Relaxed structures: TiO2

Biaxial strain was applied to TiO2 in the (001) plane. Positive strain is tensile. The atoms and the rest of the lattice relaxed, so that the only stress is the imposed one.

TiO2 (Pnma), -1.5% biaxial strain in the (001) plane, relaxed in PBE (Quantum ESPRESSO):
{"group": "Pnma", "cell": {"a": 5.888, "b": 3.715, "c": 9.226}, "sites": [["O", "4c", 0.0526, 0.25, 0.4208], ["O", "4c", 0.2476, 0.25, 0.7355], ["Ti", "4c", 0.0093, 0.75, 0.365]]}

TiO2 (Pnma), +1.5% biaxial strain in the (001) plane, relaxed in PBE (Quantum ESPRESSO):
{"group": "Pnma", "cell": {"a": 6.067, "b": 3.828, "c": 8.852}, "sites": [["O", "4c", 0.0005, 0.25, 0.4141], ["O", "4c", 0.2479, 0.25, 0.7511], ["Ti", "4c", 0.0011, 0.75, 0.3631]]}

TiO2 (Pnma), +3% biaxial strain in the (001) plane, relaxed in PBE (Quantum ESPRESSO):
{"group": "Pnma", "cell": {"a": 6.157, "b": 3.885, "c": 8.63}, "sites": [["O", "4c", 0.0015, 0.25, 0.4117], ["O", "4c", 0.2469, 0.25, 0.7513], ["Ti", "4c", 0.0017, 0.75, 0.3626]]}

TiO2 (Pnma), +3% biaxial strain in the (001) plane, other dimensions held, relaxed in PBE (Quantum ESPRESSO):
{"group": "Imma", "cell": {"a": 3.885, "b": 6.157, "c": 9.053}, "sites": [["O", "4b", 0, 0, 0.5], ["O", "4e", 0, 0.25, 0.167], ["Ti", "4e", 0, 0.25, 0.3875]]}
